Relaxed structures: Ag2HgBr2I2

One point defect at a time was put into Ag2HgBr2I2: Br vacancy; Ag vacancy (site 1 of 2); Hg interstitial. The perfect cell has 28 atoms. Its lattice was held, and the atoms relaxed.

Ag2HgBr2I2 (P2), relaxed in PBEsol (our DFT code):
{"group": "P2", "cell": {"a": 6.192, "b": 6.066, "c": 6.281, "beta": 92.0}, "sites": [["Ag", "1a", 0, 0.9977, 0], ["Ag", "1b", 0, 0.4863, 0.5], ["Br", "2e", 0.2543, 0.2364, 0.7529], ["Hg", "1c", 0.5, 0.5058, 0], ["I", "2e", 0.2677, 0.7643, 0.2776]]}

Ag2HgBr2I2 (P2), relaxed in r2SCAN (our DFT code):
{"group": "P2", "cell": {"a": 6.296, "b": 6.149, "c": 6.404, "beta": 91.72}, "sites": [["Ag", "1a", 0, 0.0069, 0], ["Ag", "1b", 0, 0.4719, 0.5], ["Br", "2e", 0.2626, 0.2384, 0.756], ["Hg", "1c", 0.5, 0.5145, 0], ["I", "2e", 0.262, 0.7606, 0.2752]]}

Ag2HgBr2I2 (P2), relaxed in r2SCAN-L (VASP):
{"group": "P2", "cell": {"a": 6.356, "b": 6.115, "c": 6.398, "beta": 91.54}, "sites": [["Ag", "1a", 0, 0.011, 0], ["Ag", "1b", 0, 0.4653, 0.5], ["Br", "2e", 0.2688, 0.2339, 0.7521], ["Hg", "1c", 0.5, 0.5178, 0], ["I", "2e", 0.2613, 0.7648, 0.2794]]}

Ag2HgBr2I2 (P2), relaxed in HSE06 (our DFT code):
{"group": "P2", "cell": {"a": 6.251, "b": 6.349, "c": 6.498, "beta": 91.95}, "sites": [["Ag", "1a", 0, 0.9998, 0], ["Ag", "1b", 0, 0.4852, 0.5], ["Br", "2e", 0.2521, 0.2477, 0.7626], ["Hg", "1c", 0.5, 0.5041, 0], ["I", "2e", 0.2661, 0.7534, 0.2668]]}

A neutral Br vacancy in Ag2HgBr2I2 (P2), 28-atom cell, spin-polarized, relaxed in PBEsol (our DFT code) (doubtful: a reported test of magnetic order or of stability may not show what is said of it):
27
Lattice="6.0722 6.066 6.181 -6.0722 6.066 -6.181 -6.4904 -6.066 6.1955" pbc="T T T"
Hg -5.834 3.008 -3.053
I -1.658 7.668 -1.581
Br -4.467 4.649 -1.528
Ag -6.165 6.167 -0.156
Ag 0.002 6.139 0.04
Ag -12.396 0.091 0.127
Ag -3.016 3.001 0.057
Ag -7.743 1.121 1.095
I -4.933 1.426 1.411
Ag -2.033 7.674 1.375
Br -1.341 10.475 1.466
Br -1.808 4.874 1.551
Br -8.144 -1.45 1.716
I -10.603 1.553 1.659
Hg -1.129 1.928 1.882
Hg -6.337 3.135 3.159
I -1.821 7.546 4.349
I -2.117 1.201 4.507
Br -4.783 4.727 4.592
Br -4.926 -1.42 4.66
Ag -3.161 -2.819 6.086
Ag -3.288 3.094 6.103
I 1.319 2.201 7.126
Br -1.661 -1.28 7.686
I -4.621 1.311 7.843
Hg -0.268 3.064 9.221
I -1.961 1.377 10.653

A neutral Br vacancy in Ag2HgBr2I2 (P2), 28-atom cell, spin-polarized, relaxed in r2SCAN (our DFT code):
27
Lattice="6.2069 6.1487 6.302 -6.2069 6.1487 -6.302 -6.6016 -6.1487 6.2846" pbc="T T T"
Hg -5.907 3.067 -3.077
Br -4.528 4.725 -1.575
Ag -6.272 6.223 -0.134
Ag -3.045 3.036 0.048
Ag -0.054 6.183 0.007
Ag -12.612 0.106 0.113
Ag -7.986 1.125 1.094
I -5.075 1.443 1.373
Ag -2.116 7.785 1.361
Br -1.297 10.582 1.497
Br -7.813 4.787 1.552
Br -1.915 4.972 1.562
I -10.853 1.658 1.651
Br -8.299 -1.493 1.753
Hg -1.235 1.888 1.931
Hg -6.292 3.179 3.237
I -1.819 7.704 4.414
I -2.145 1.19 4.615
I -8.226 1.7 4.625
Br -4.797 4.832 4.65
Br -5.069 -1.483 4.697
Ag -3.193 -2.79 6.171
Ag -3.332 3.13 6.231
I 1.329 2.282 7.224
I -4.767 1.306 7.959
Hg -0.268 3.056 9.363
I -1.96 1.368 10.817

A neutral Ag vacancy (site 1 of 2) in Ag2HgBr2I2 (P2), 28-atom cell, relaxed in PBEsol (our DFT code):
27
Lattice="6.0722 6.066 6.181 -6.0722 6.066 -6.181 -6.4904 -6.066 6.1955" pbc="T T T"
I -1.681 7.52 -1.68
Br -4.7 4.578 -1.526
Ag -6.281 0.005 0.007
Ag -3.092 3.066 -0.042
Ag 0 6.111 0
Br -1.565 -1.355 1.487
I -11.019 1.327 1.491
Br -7.863 4.578 1.54
Br -1.596 4.622 1.549
Br -7.848 -1.488 1.57
I -4.612 7.541 1.64
I -4.624 1.457 1.659
Hg -0.039 2.94 2.996
Hg -0.189 9.163 2.983
Hg -6.451 -3.126 3.199
Hg -6.301 3.097 3.212
I -1.867 7.523 4.536
Br -4.895 -1.444 4.646
I -1.879 1.475 4.555
Br 1.357 4.578 4.626
Br -4.926 4.711 4.709
I 4.528 7.393 4.704
Ag -3.398 -3 6.238
Ag -0.209 0.015 6.188
Ag -3.407 3.156 6.166
Ag 2.989 3.156 6.21
I -4.81 1.454 7.875

A neutral Ag vacancy (site 1 of 2) in Ag2HgBr2I2 (P2), 28-atom cell, relaxed in r2SCAN (our DFT code):
27
Lattice="6.2069 6.1487 6.302 -6.2069 6.1487 -6.302 -6.6016 -6.1487 6.2846" pbc="T T T"
I -1.697 7.633 -1.702
Br -4.813 4.639 -1.605
Ag -3.157 3.161 -0.068
Ag -6.404 6.141 -0.009
Ag 0 6.16 0
Br -1.594 -1.389 1.549
I -11.227 1.36 1.483
Br -7.979 -1.531 1.614
Br -7.995 4.639 1.587
Br -1.613 4.666 1.602
I -4.711 7.661 1.64
I -4.734 1.498 1.651
Hg -0.039 2.939 3.035
Hg -0.195 9.27 3.02
Hg -6.407 3.122 3.264
I -1.89 1.512 4.645
I -1.867 7.647 4.634
Br -4.989 -1.483 4.683
Br 1.377 4.618 4.671
Br -5.007 4.759 4.736
I 4.626 7.509 4.802
Ag -3.456 3.249 6.276
Ag 3.061 3.249 6.31
Ag -0.197 6.115 6.293
Ag -3.444 -2.988 6.353
I -4.905 1.484 7.987
Hg -0.356 2.939 9.551

A neutral Ag vacancy (site 1 of 2) in Ag2HgBr2I2 (P2), 28-atom cell, relaxed in HSE06 (our DFT code):
27
Lattice="6.287 6.3494 6.2457 -6.287 6.3494 -6.2457 -6.7094 -6.3494 6.2499" pbc="T T T"
Br -7.905 4.808 -4.708
Br -4.936 4.739 -1.549
Ag -3.216 3.243 -0.058
Ag -6.498 0.001 0.002
Ag 0 6.372 0
I -11.423 1.515 1.531
I -4.832 1.578 1.646
Br -8.06 4.739 1.554
Br -1.603 4.786 1.565
I -4.837 7.935 1.656
I 1.668 7.918 1.694
Hg -0.054 3.118 3.035
Hg -0.194 9.581 3.024
Hg -6.656 -3.232 3.215
Hg -6.515 3.231 3.226
I -8.378 1.569 4.556
I -1.872 1.586 4.594
I -1.877 7.927 4.604
Br -5.106 -1.563 4.685
Br 1.352 4.73 4.692
Br -5.092 4.808 4.712
I 4.713 7.864 4.719
Ag -0.211 0.01 6.248
Ag -3.504 3.28 6.231
Ag -3.493 -3.107 6.308
Ag 3.082 3.28 6.265
Br -1.774 4.73 7.803

A neutral Hg interstitial in Ag2HgBr2I2 (P2), 28-atom cell, relaxed in PBEsol (our DFT code):
29
Lattice="6.0722 6.066 6.181 -6.0722 6.066 -6.181 -6.4904 -6.066 6.1955" pbc="T T T"
Br -4.87 4.384 -1.305
I -1.426 7.936 -1.281
Ag -2.973 2.845 -0.018
Ag -9.361 2.866 -0.017
Br -1.503 -1.34 1.589
I -4.588 1.273 1.637
Br -1.461 4.437 1.554
I -4.704 7.63 1.703
I -10.62 1.185 1.791
Hg -6.28 3.031 2.932
Hg -0.127 9.002 2.971
Hg 0.042 2.781 3.082
Hg -6.565 -2.984 3.184
Hg -8.382 -1.198 4.268
Br 1.573 4.601 4.333
I -1.86 1.249 4.382
Br -4.701 4.662 4.388
I -1.889 7.369 4.361
I 4.462 7.108 4.554
Br -4.682 -1.51 4.682
Ag -3.412 2.957 5.933
Ag 0.003 6.091 5.882
Ag -6.342 -0.107 6.204
Ag -6.18 5.984 6.177
Ag -0.274 0.085 6.287
Ag 2.725 3.397 6.37
Br -1.649 4.477 7.194
Br -1.867 -1.522 7.717
I -4.69 1.442 7.841

A neutral Hg interstitial in Ag2HgBr2I2 (P2), 28-atom cell, relaxed in r2SCAN (our DFT code):
29
Lattice="6.2069 6.1487 6.302 -6.2069 6.1487 -6.302 -6.6016 -6.1487 6.2846" pbc="T T T"
Br -5.029 4.394 -1.312
I -1.408 8.111 -1.253
Ag -9.573 2.889 -0.03
Ag -3.044 2.905 -0.033
Br -1.516 -1.351 1.644
Br -1.437 4.454 1.572
I -4.697 1.293 1.672
I -10.831 1.171 1.832
Hg -6.439 3.049 2.941
Hg -0.156 9.12 3.027
Hg -6.713 -3.015 3.211
Hg 0.04 2.782 3.15
Hg -8.562 -1.189 4.27
Br 1.618 4.634 4.347
Br -4.79 4.72 4.359
I -1.897 7.462 4.445
I -1.874 1.292 4.494
Br -4.802 -1.579 4.74
Ag 0.081 6.179 5.946
Ag -3.523 3.071 6.02
Ag -6.437 -0.106 6.294
Ag -6.228 5.989 6.268
Ag -0.259 0.095 6.428
Ag 2.761 3.54 6.501
Br -1.57 4.47 7.256
Br -1.893 -1.565 7.849
I -4.775 1.517 7.98
I 1.416 1.623 8.018
I -1.971 1.083 10.961

A neutral Hg interstitial in Ag2HgBr2I2 (P2), 28-atom cell, relaxed in r2SCAN-L (VASP):
29
Lattice="6.2098 6.1149 6.3714 -6.2098 6.1149 -6.3714 -6.586 -6.1149 6.3358" pbc="T T T"
Br -5.1 4.299 -1.262
I -1.357 8.15 -1.19
Ag -9.581 2.822 -0.028
Ag -3.044 2.875 -0.024
Br -1.436 4.443 1.571
Br -1.533 -1.277 1.671
I -4.674 1.241 1.725
I -4.695 7.692 1.698
I -10.787 1.098 1.891
Hg -6.472 3.034 2.924
Hg -0.203 9.072 3.048
Hg -6.673 -3.037 3.205
Hg 0.021 2.749 3.187
Hg -8.598 -1.148 4.251
Br 1.667 4.631 4.312
Br -4.744 4.739 4.306
I -1.905 7.35 4.495
I -1.921 1.285 4.56
Br -4.784 -1.598 4.76
Ag 0.162 6.157 5.987
Ag -3.597 3.137 6.09
Ag -6.389 -0.097 6.338
Ag -6.148 5.904 6.315
Ag -0.266 0.136 6.502
Ag 2.698 3.63 6.571
Br -1.483 4.384 7.294
Br -1.951 -1.526 7.924
I -4.73 1.521 8.08
I -1.925 1.062 11.074

A neutral Hg interstitial in Ag2HgBr2I2 (P2), 28-atom cell, relaxed in HSE06 (our DFT code):
29
Lattice="6.287 6.3494 6.2457 -6.287 6.3494 -6.2457 -6.7094 -6.3494 6.2499" pbc="T T T"
Br -7.864 4.822 -4.611
Hg -2.06 5.093 -2.029
Br -5.228 4.439 -1.367
Ag -3.068 3.103 -0.063
Ag -9.654 3.078 0.005
Br -8.147 4.778 1.536
I -4.768 1.534 1.634
Br -1.455 4.655 1.587
I -4.758 7.837 1.607
I -11.14 1.412 1.784
Hg -6.432 3.338 2.958
Hg -0.219 9.332 3.002
Hg 0.027 3.058 3.159
I -1.861 1.45 4.43
Br 1.544 4.81 4.507
I -1.952 7.711 4.489
Br -4.976 -1.719 4.645
Br -4.888 4.873 4.563
I -8.069 2.008 4.815
Ag -3.5 3.12 6.087
Ag -0.057 6.412 6.089
Ag -6.623 -0.125 6.161
Ag -0.252 0.057 6.237
Ag 2.927 3.402 6.34
Ag -6.503 6.219 6.331
Br -1.456 4.435 7.364
I -4.988 1.517 7.878
Hg -0.289 3.028 9.412
I -1.96 1.269 10.821
